Relaxed structures: Ni5Cu7

The amount of Pd in Ni5Cu7 was varied, by putting it in place of one Cu atom (site 1 of 7) in cells of 36 and 12 atoms. In each cell the atoms and the lattice relaxed.

Pd substituting for Cu (site 1 of 7) in Ni5Cu7 (P3m1), 4.76% Pd, spin-polarized, relaxed in PBEsol:
{"group": "P31m", "cell": {"a": 4.315, "c": 24.572}, "sites": [["Cu", "1a", 0, 0, 0.3339], ["Cu", "1a", 0, 0, 0.6643], ["Cu", "1a", 0, 0, 0.8333], ["Cu", "2b", "1/3", "2/3", 0.0007], ["Cu", "2b", "1/3", "2/3", 0.334], ["Cu", "2b", "1/3", "2/3", 0.6642], ["Cu", "2b", "1/3", "2/3", 0.8331], ["Cu", "3c", 0, 0.3332, 0.2495], ["Cu", "3c", 0, 0.6667, 0.4184], ["Cu", "3c", 0, 0.6667, 0.7487], ["Ni", "1a", 0, 0, 0.1666], ["Ni", "1a", 0, 0, 0.5013], ["Ni", "2b", "1/3", "2/3", 0.1665], ["Ni", "2b", "1/3", "2/3", 0.5012], ["Ni", "3c", 0, 0.3333, 0.5814], ["Ni", "3c", 0, 0.3365, 0.9155], ["Ni", "3c", 0, 0.6637, 0.0866], ["Pd", "1a", 0, 0, 0.001]]}

Pd substituting for Cu (site 1 of 7) in Ni5Cu7 (P3m1), 14.3% Pd, spin-polarized, relaxed in PBEsol:
12
Lattice="2.5216 0 0 -1.2608 2.1838 0 0 0 24.5576" pbc="T T T"
Ni 0 1.456 2.157
Cu 0 0 4.163
Cu 1.261 0.728 6.219
Cu 0 0 8.277
Ni 0 1.456 10.296
Ni 0 0 12.246
Cu 1.261 0.728 14.267
Cu 0 0 16.325
Cu 0 1.456 18.383
Ni 0 0 20.404
Ni 1.261 0.728 22.351
Pd 0 0 24.537
